Relaxed structures: MgTiZn6

In MgTiZn6, every Ti atom was replaced by Zr or Hf. Each began in the structure of MgTiZn6, and the atoms and the lattice relaxed within its symmetry.

MgTiZn6 (P4/mmm), relaxed in MS-B86bl (VASP):
{"group": "P4/mmm", "cell": {"a": 3.92, "c": 7.902}, "sites": [["Mg", "1a", 0, 0, 0], ["Ti", "1b", 0, 0, 0.5], ["Zn", "1c", 0.5, 0.5, 0], ["Zn", "1d", 0.5, 0.5, 0.5], ["Zn", "4i", 0, 0.5, 0.2551]]}

MgZrZn6 (P4/mmm), relaxed in PBEsol (our DFT code):
{"group": "P4/mmm", "cell": {"a": 4.071, "c": 7.621}, "sites": [["Mg", "1a", 0, 0, 0], ["Zn", "1c", 0.5, 0.5, 0], ["Zn", "1d", 0.5, 0.5, 0.5], ["Zn", "4i", 0, 0.5, 0.2469], ["Zr", "1b", 0, 0, 0.5]]}

MgZrZn6 (P4/mmm), relaxed in MS-B86bl (VASP):
{"group": "P4/mmm", "cell": {"a": 4.119, "c": 7.667}, "sites": [["Mg", "1a", 0, 0, 0], ["Zn", "1c", 0.5, 0.5, 0], ["Zn", "1d", 0.5, 0.5, 0.5], ["Zn", "4i", 0, 0.5, 0.2472], ["Zr", "1b", 0, 0, 0.5]]}

MgHfZn6 (P4/mmm), relaxed in PBEsol (our DFT code):
{"group": "P4/mmm", "cell": {"a": 4.021, "c": 7.727}, "sites": [["Hf", "1b", 0, 0, 0.5], ["Mg", "1a", 0, 0, 0], ["Zn", "1c", 0.5, 0.5, 0], ["Zn", "1d", 0.5, 0.5, 0.5], ["Zn", "4i", 0, 0.5, 0.248]]}

MgHfZn6 (P4/mmm), relaxed in MS-B86bl (VASP):
{"group": "P4/mmm", "cell": {"a": 4.082, "c": 7.708}, "sites": [["Hf", "1b", 0, 0, 0.5], ["Mg", "1a", 0, 0, 0], ["Zn", "1c", 0.5, 0.5, 0], ["Zn", "1d", 0.5, 0.5, 0.5], ["Zn", "4i", 0, 0.5, 0.248]]}
